Crystal record: NaRuF6 (Fm-3m)

The starting structure is a calculated one from the Alexandria database (agm003269887).

How was it computed?
We optimised the atoms and lattice with plane-wave HSE06 in our DFT code, keeping the symmetry. We then ran PBEsol+SOC (VASP) on the result. For comparison we relaxed it with r2SCAN (our DFT code) and the machine-learned potential SevenNet-0.

Computing times, on virtual CPUs of a shared AMD EPYC server
Method | k-points | One run
HSE06 (our DFT code) | 5×5×5 | 72 s on 4 CPUs
r2SCAN (our DFT code) | 5×5×5 | 26 s on 1 CPU
PBEsol+SOC (VASP) | 5×5×5 | not given
r2SCAN+D3(BJ)-ATM (our DFT code) | 5×5×5 | 19 s on 1 CPU
OFR2 (VASP) | 5×5×5 | not given
HSE03 (our DFT code) | 3×3×3 | 55 s on 1 CPU
SevenNet-0 | n/a | under 1 s on 1 CPU
PBEsol+DMFT (w2dynamics) | 10×10×10 | not given
One run is the wall time to compute the 8-atom cell from scratch, at fixed geometry with those k-points, plus any analysis of its bands, orbitals and charges, which differs between methods. Semilocal runs correct the energies, forces and stresses of HSE03 (our DFT code) for a coarse k-mesh, and a single run's time leaves them out. DMFT's k-points and times are for primitive cells, which can have fewer atoms, and one run covers its bands and all the iterations of its loop.

Bulk NaRuF6 was computed with parallel spins. At its relaxed geometry under PBEsol, the lower of two antiparallel starts ends within 15 meV per magnetic atom, so the true order is left open.

Where are the atoms?
{"space_group": "Fm-3m (No. 225)", "abc_angstrom": [8.334, 8.334, 8.334], "angles": [90, 90, 90], "sites": [["F", "24e", 0, 0, 0.2778], ["Na", "4a", 0, 0, 0], ["Ru", "4b", 0, 0, 0.5]]}

Na has 6 F at 2.31 Å; Ru has 6 F at 1.85 Å.

What is known of its stability?
At 0 K, HSE06 finds a vibration that is very soft or unstable.

What does the calculation predict?
Property | Method and value
Band gap (eV) | HSE06 gives 3.78, r2SCAN gives 2.10, PBEsol+SOC gives 1.10
Formation energy (eV/atom) | HSE06 gives −2.229, r2SCAN gives −2.318, SevenNet-0 gives −2.036
Spin moment per atom (μB) | HSE06 gives 0.38, r2SCAN gives 0.38, PBEsol+SOC gives 0.37
Volume per atom (Å³) | HSE06 gives 18.09, r2SCAN gives 17.67, SevenNet-0 gives 18.72
Bulk modulus (GPa) | SevenNet-0 gives 20
Shear modulus (GPa) | SevenNet-0 gives 8
Debye temperature from elasticity (K) | SevenNet-0 gives 218

Dynamical mean-field theory (PBEsol+DMFT in w2dynamics; U = 4.8 eV and J = 0.62 eV on Ru d; a static U of 12 eV on F p) describes the paramagnet at 600 K. Such results depend on U and J. The paramagnet is an insulator, but the Monte Carlo doesn't settle the size of its gap. It has unscreened d moments of up to 2.6 μB.

What has been measured?
A sample of this composition has been made, with a cell that fits R-3 (quoted by Mazej et al., 2007).